Relaxed structures: Sc4Au6CuAg

In Sc4Au6CuAg, every Ag atom was replaced by Li or Pd. Each began in the structure of Sc4Au6CuAg, and the atoms and the lattice relaxed within its symmetry.

Sc4Au6CuAg (I4mm), relaxed in vdW-DF3-opt2 (Quantum ESPRESSO):
{"group": "I4mm", "cell": {"a": 4.967, "c": 17.341}, "sites": [["Ag", "2a", 0, 0, 0.8332], ["Au", "2a", 0, 0, 0.1739], ["Au", "2a", 0, 0, 0.6695], ["Au", "4b", 0, 0.5, 0.0796], ["Au", "4b", 0, 0.5, 0.4131], ["Cu", "2a", 0, 0, 0.3332], ["Sc", "2a", 0, 0, 0.0005], ["Sc", "2a", 0, 0, 0.4972], ["Sc", "4b", 0, 0.5, 0.2484]]}

Sc4Au6CuAg (I4mm), relaxed in HSEsol (our DFT code):
{"group": "I4mm", "cell": {"a": 4.926, "c": 17.296}, "sites": [["Ag", "2a", 0, 0, 0.8333], ["Au", "2a", 0, 0, 0.1729], ["Au", "2a", 0, 0, 0.669], ["Au", "4b", 0, 0.5, 0.08], ["Au", "4b", 0, 0.5, 0.4134], ["Cu", "2a", 0, 0, 0.3336], ["Sc", "2a", 0, 0, 0.0002], ["Sc", "2a", 0, 0, 0.4975], ["Sc", "4b", 0, 0.5, 0.2481]]}

Sc4Au6LiCu (I4mm), relaxed in PBEsol (our DFT code):
{"group": "I4mm", "cell": {"a": 4.91, "c": 17.241}, "sites": [["Au", "2a", 0, 0, 0.1722], ["Au", "2a", 0, 0, 0.6746], ["Au", "4b", 0, 0.5, 0.0792], ["Au", "4b", 0, 0.5, 0.4099], ["Cu", "2a", 0, 0, 0.3327], ["Li", "2a", 0, 0, 0.8396], ["Sc", "2a", 0, 0, 0.0022], ["Sc", "2a", 0, 0, 0.4949], ["Sc", "4b", 0, 0.5, 0.2476]]}

Sc4Au6LiCu (I4mm), relaxed in HSEsol (our DFT code):
{"group": "I4mm", "cell": {"a": 4.901, "c": 17.29}, "sites": [["Au", "2a", 0, 0, 0.172], ["Au", "2a", 0, 0, 0.674], ["Au", "4b", 0, 0.5, 0.0793], ["Au", "4b", 0, 0.5, 0.4102], ["Cu", "2a", 0, 0, 0.333], ["Li", "2a", 0, 0, 0.8396], ["Sc", "2a", 0, 0, 0.0019], ["Sc", "2a", 0, 0, 0.4951], ["Sc", "4b", 0, 0.5, 0.2474]]}

Sc4Au6CuPd (I4mm), relaxed in PBEsol (our DFT code):
{"group": "I4mm", "cell": {"a": 4.902, "c": 17.255}, "sites": [["Au", "2a", 0, 0, 0.1737], ["Au", "2a", 0, 0, 0.668], ["Au", "4b", 0, 0.5, 0.08], ["Au", "4b", 0, 0.5, 0.4132], ["Cu", "2a", 0, 0, 0.3346], ["Pd", "2a", 0, 0, 0.8298], ["Sc", "2a", 0, 0, 0.4974], ["Sc", "2a", 0, 0, 0.9968], ["Sc", "4b", 0, 0.5, 0.2514]]}

Sc4Au6CuPd (I4mm), relaxed in vdW-DF3-opt2 (Quantum ESPRESSO):
{"group": "I4mm", "cell": {"a": 4.932, "c": 17.356}, "sites": [["Au", "2a", 0, 0, 0.1743], ["Au", "2a", 0, 0, 0.6683], ["Au", "4b", 0, 0.5, 0.0796], ["Au", "4b", 0, 0.5, 0.4134], ["Cu", "2a", 0, 0, 0.3343], ["Pd", "2a", 0, 0, 0.8294], ["Sc", "2a", 0, 0, 0.4973], ["Sc", "2a", 0, 0, 0.9969], ["Sc", "4b", 0, 0.5, 0.2515]]}

Sc4Au6CuPd (I4mm), relaxed in HSE06 (our DFT code):
{"group": "I4mm", "cell": {"a": 4.944, "c": 17.49}, "sites": [["Au", "2a", 0, 0, 0.1738], ["Au", "2a", 0, 0, 0.6682], ["Au", "4b", 0, 0.5, 0.0797], ["Au", "4b", 0, 0.5, 0.4138], ["Cu", "2a", 0, 0, 0.3347], ["Pd", "2a", 0, 0, 0.8292], ["Sc", "2a", 0, 0, 0.4979], ["Sc", "2a", 0, 0, 0.9965], ["Sc", "4b", 0, 0.5, 0.2513]]}

Sc4Au6CuPd (I4mm), relaxed in HSEsol (our DFT code):
{"group": "I4mm", "cell": {"a": 4.891, "c": 17.313}, "sites": [["Au", "2a", 0, 0, 0.1734], ["Au", "2a", 0, 0, 0.668], ["Au", "4b", 0, 0.5, 0.0799], ["Au", "4b", 0, 0.5, 0.4136], ["Cu", "2a", 0, 0, 0.3347], ["Pd", "2a", 0, 0, 0.8294], ["Sc", "2a", 0, 0, 0.4977], ["Sc", "2a", 0, 0, 0.9965], ["Sc", "4b", 0, 0.5, 0.2514]]}
